Relaxed structures: Sn4PtS9Se

The amount of Br in Sn4PtS9Se was varied, by putting it in place of one S atom (site 9 of 9) in cells of 30 and 15 atoms. In each cell the atoms and the lattice relaxed.

Sn4PtS9Se (Cm), relaxed in LDA (SIESTA):
{"group": "Cm", "cell": {"a": 21.806, "b": 3.67, "c": 8.404, "beta": 109.14}, "sites": [["Pt", "2a", 0.1016, 0.5, 0.7992], ["S", "2a", 0.0884, 0.5, 0.0697], ["S", "2a", 0.1138, 0.5, 0.5285], ["S", "2a", 0.1768, 0, 0.8875], ["S", "2a", 0.2127, 0, 0.3127], ["S", "2a", 0.2895, 0.5, 0.7028], ["S", "2a", 0.3099, 0.5, 0.1078], ["S", "2a", 0.3895, 0, 0.494], ["S", "2a", 0.4114, 0, 0.9023], ["S", "2a", 0.4873, 0.5, 0.2898], ["Se", "2a", 0.0188, 0, 0.6984], ["Sn", "2a", 0.0002, 0, 0.998], ["Sn", "2a", 0.2013, 0, 0.6086], ["Sn", "2a", 0.3003, 0.5, 0.4063], ["Sn", "2a", 0.3986, 0, 0.1944]]}

Br substituting for S (site 9 of 9) in Sn4PtS9Se (Cm), 5.56% Br, relaxed in r2SCAN+D3(BJ) (our DFT code):
30
Lattice="-0.0013 7.3789 0 2.0516 -0.0003 -8.555 -11.0648 -1.8428 0.2504" pbc="T T T"
S -7.325 0.02 -7.694
S -7.323 3.674 -7.691
S -2.041 0.007 -7.332
S -2.035 3.682 -7.33
Pt -0.554 1.842 -6.754
Pt -0.587 5.535 -6.75
Se 0.994 -0.009 -6.096
Se 0.988 3.696 -6.095
Br -4.946 5.534 -5.965
S -4.839 1.847 -5.72
Sn -3.11 0.086 -5.024
Sn -3.106 3.602 -5.021
S -1.38 1.842 -4.496
S -1.511 5.535 -4.547
S -7.56 0.036 -3.932
S -7.558 3.656 -3.932
Sn -5.848 1.847 -3.327
Sn -5.88 5.536 -3.189
S -4.104 0.03 -2.717
S -4.103 3.664 -2.716
S -10.178 1.851 -2.141
S -10.168 5.532 -2.132
Sn -8.468 0.018 -1.521
Sn -8.463 3.677 -1.517
S -6.749 1.844 -0.916
S -6.803 5.541 -0.839
S -1.761 1.839 -0.43
S -1.767 5.54 -0.425
Sn -0.022 3.692 -0.011
Sn 0 7.376 -0.004

Br substituting for S (site 9 of 9) in Sn4PtS9Se (Cm), 5.56% Br, relaxed in rVV10 (our DFT code):
30
Lattice="0.0005 7.559 0.0006 2.2356 -0.0005 -8.535 -11.164 -1.8905 0.4641" pbc="T T T"
S -7.215 0.027 -7.458
S -7.211 3.751 -7.453
S -1.94 0.006 -7.287
S -1.932 3.773 -7.288
Pt -0.429 1.887 -6.697
Pt -0.462 5.67 -6.69
Se 1.147 -0.009 -6.02
Se 1.142 3.787 -6.024
Br -4.919 5.67 -5.857
S -4.8 1.888 -5.626
Sn -3.029 0.091 -4.924
Sn -3.026 3.688 -4.921
S -1.268 1.886 -4.398
S -1.396 5.671 -4.447
S -7.568 0.03 -3.815
S -7.571 3.748 -3.809
Sn -5.828 1.889 -3.192
Sn -5.855 5.669 -3.045
S -4.059 0.023 -2.563
S -4.059 3.754 -2.56
S -10.253 1.9 -1.987
S -10.244 5.66 -1.966
Sn -8.51 0.017 -1.346
Sn -8.501 3.762 -1.337
S -6.746 1.888 -0.735
S -6.798 5.67 -0.66
S -1.81 1.881 -0.428
S -1.815 5.677 -0.423
Sn -0.033 3.783 -0.023
Sn -0.003 7.555 -0.004

Br substituting for S (site 9 of 9) in Sn4PtS9Se (Cm), 5.56% Br, relaxed in LDA (SIESTA):
30
Lattice="-0.0043 7.3927 0.0016 2.2679 -0.003 -8.2223 -10.8717 -1.8417 0.5663" pbc="T T T"
Sn 2.26 7.389 -8.211
S -6.917 0.036 -7.031
S -1.82 -0.001 -7.027
S -6.92 3.672 -7.022
S -1.811 3.688 -7.023
Pt -0.361 1.842 -6.432
Pt -0.393 5.543 -6.426
Se 1.21 -0.01 -5.741
Se 1.204 3.701 -5.744
Br -4.745 5.54 -5.592
S -4.641 1.851 -5.414
Sn -2.898 0.085 -4.701
Sn -2.893 3.603 -4.693
S -1.154 1.842 -4.18
S -1.284 5.542 -4.229
S -7.365 0.031 -3.641
S -7.365 3.672 -3.637
Sn -5.64 1.853 -3.014
Sn -5.67 5.549 -2.872
S -3.902 0.032 -2.37
S -3.901 3.671 -2.365
S -9.986 1.865 -1.846
S -9.981 5.542 -1.819
Sn -8.272 0.024 -1.205
Sn -8.26 3.688 -1.191
S -6.531 1.849 -0.585
S -6.587 5.561 -0.509
S -1.787 1.837 -0.425
S -1.794 5.559 -0.421
Sn -0.045 3.702 -0.015

Br substituting for S (site 9 of 9) in Sn4PtS9Se (Cm), 11.1% Br, relaxed in r2SCAN+D3(BJ) (our DFT code):
15
Lattice="0 3.6936 0 -2.0535 0 8.6607 11.1773 -1.8468 -0.2277" pbc="T T T"
Sn 11.157 1.847 -0.226
S 1.686 1.847 0.599
S 7.094 1.847 1.054
Pt 8.57 0 1.618
Se 10.136 1.847 2.262
Br 4.211 0 2.357
Sn 6.088 1.847 3.398
S 7.733 0 3.869
S 1.401 1.847 4.443
Sn 3.118 0 5.136
S 4.973 1.847 5.613
S -1.194 0 6.271
Sn 0.522 1.847 6.86
S 2.211 0 7.509
S 7.338 0 8.04

Br substituting for S (site 9 of 9) in Sn4PtS9Se (Cm), 11.1% Br, relaxed in rVV10 (our DFT code):
15
Lattice="0 3.7821 0 -2.2345 0 8.6286 11.3081 -1.891 -0.4294" pbc="T T T"
Sn 11.283 1.891 -0.429
S 1.717 1.891 0.602
S 7.139 1.891 0.886
Pt 8.639 0 1.459
Se 10.235 1.891 2.12
Br 4.189 0 2.212
Sn 6.11 1.891 3.284
S 7.788 0 3.75
S 1.293 1.891 4.307
Sn 3.058 0 5.014
S 4.949 1.891 5.537
S -1.351 0 6.187
Sn 0.404 1.891 6.787
S 2.132 0 7.435
S 7.239 0 7.814

Br substituting for S (site 9 of 9) in Sn4PtS9Se (Cm), 11.1% Br, relaxed in LDA (SIESTA):
15
Lattice="0 3.6957 0 -2.2435 0 8.3295 11.0046 -1.8479 -0.5051" pbc="T T T"
Sn 10.973 1.848 -0.494
S 1.691 1.848 0.609
S 6.931 1.848 0.752
Pt 8.377 0 1.335
Se 9.97 1.848 2.014
Br 4.027 0 2.088
Sn 5.919 1.848 3.114
S 7.581 0 3.582
S 1.22 1.848 4.068
Sn 2.943 0 4.794
S 4.768 1.848 5.349
S -1.391 0 5.918
Sn 0.334 1.848 6.521
S 2.039 0 7.177
S 6.95 0 7.438
